Relaxed structures: TaNb2C3

One point defect at a time was put into TaNb2C3: Ta vacancy; H interstitial. The perfect cell has 24 atoms. Its lattice was held, and the atoms relaxed.

A neutral Ta vacancy in TaNb2C3 (P2/m), 24-atom cell, relaxed in r2SCAN:
23
Lattice="0 -6.3238 0 5.487 -3.1619 0.0001 0.0001 3.1619 7.7495" pbc="T T T"
Nb 5.476 -4.743 0.082
C 3.655 -7.905 1.284
C 0.922 -6.312 1.306
C 3.644 -4.743 1.31
C 0.922 -3.174 1.306
Ta 1.841 -1.581 2.516
Ta 1.862 -4.743 2.599
Nb 4.557 -6.291 2.657
Nb 4.557 -3.194 2.657
C 2.719 -3.118 3.836
C 0.047 -1.581 3.839
C 2.719 -0.044 3.836
C 0 1.581 3.892
Nb 0.909 -3.165 5.178
Ta 3.661 -1.581 5.171
Nb 0.909 0.003 5.178
C 1.838 -1.581 6.437
C 4.586 -3.122 6.474
C 4.586 -0.039 6.474
C 1.794 1.581 6.478
Nb 5.455 -4.743 7.729
Nb 2.762 -3.19 7.673
Nb 2.762 0.028 7.673

A neutral Ta vacancy in TaNb2C3 (P2/m), 24-atom cell, relaxed in PBEsol:
23
Lattice="0 -6.2843 0 5.4511 -3.1422 0.0003 0.0003 3.1422 7.6995" pbc="T T T"
Nb 5.443 -4.713 0.068
C 3.632 -7.855 1.278
C 0.915 -6.275 1.294
C 3.623 -4.713 1.296
C 0.915 -3.151 1.294
Ta 1.825 -1.571 2.508
Nb 4.529 -6.257 2.627
Ta 1.846 -4.713 2.583
Nb 4.529 -3.169 2.627
C 2.706 -3.109 3.824
C 0.035 -1.571 3.825
C 2.706 -0.033 3.824
C 0.001 1.571 3.864
Nb 0.904 -3.144 5.142
Ta 3.636 -1.571 5.136
Nb 0.904 0.002 5.142
C 4.553 -3.114 6.426
C 1.823 -1.571 6.399
C 4.553 -0.029 6.426
C 1.791 1.571 6.43
Nb 2.741 -3.166 7.636
Nb 2.741 0.024 7.636
Nb 5.424 -4.713 7.683

A neutral H interstitial in TaNb2C3 (P2/m), 24-atom cell, relaxed in r2SCAN:
25
Lattice="0 -6.3238 0 5.487 -3.1619 0.0001 0.0001 3.1619 7.7495" pbc="T T T"
H 5.42 -6.261 0.888
C 3.652 -7.84 1.267
C 0.946 -6.261 1.285
C 3.652 -4.681 1.267
C 0.991 -3.099 1.286
Nb 4.583 -3.099 2.503
Ta 1.836 -4.712 2.558
Ta 1.836 -1.486 2.558
Nb 4.484 -6.261 2.652
C 5.486 -7.847 3.838
C 5.486 -4.674 3.838
C 2.741 -3.099 3.835
C 2.73 -6.261 3.868
Ta 3.658 -4.69 5.138
Nb 0.897 -3.099 5.149
Ta 3.658 -1.508 5.138
Nb 0.934 0.063 5.106
C 4.549 -6.261 6.347
C 1.845 -4.673 6.419
C 4.571 -3.099 6.407
C 1.845 -1.524 6.419
Nb 5.479 -4.82 7.651
Nb 2.743 -3.099 7.744
Nb 5.479 -1.378 7.651
Nb 2.807 0.063 7.682

A neutral H interstitial in TaNb2C3 (P2/m), 24-atom cell, relaxed in PBEsol:
25
Lattice="0 -6.2843 0 5.4511 -3.1422 0.0003 0.0003 3.1422 7.6995" pbc="T T T"
H 5.329 -6.221 0.865
C 3.634 -7.792 1.257
C 0.937 -6.221 1.271
C 3.634 -4.651 1.257
C 0.968 -3.079 1.269
Ta 1.825 -4.679 2.539
Nb 4.552 -3.079 2.498
Ta 1.825 -1.48 2.539
Nb 4.471 -6.221 2.627
C 2.715 -6.221 3.842
C 0.001 -4.656 3.815
C 2.727 -3.079 3.81
C 0.001 -1.502 3.815
Ta 3.636 -4.66 5.105
Nb 0.902 -3.079 5.109
Ta 3.636 -1.499 5.105
Nb 0.925 0.063 5.084
C 4.529 -6.221 6.32
C 1.834 -4.644 6.378
C 4.548 -3.079 6.372
C 1.834 -1.515 6.378
Nb 0.001 -1.632 7.608
Nb 2.775 0.063 7.638
Nb 0.001 1.758 7.608
Nb 2.729 -3.079 7.686
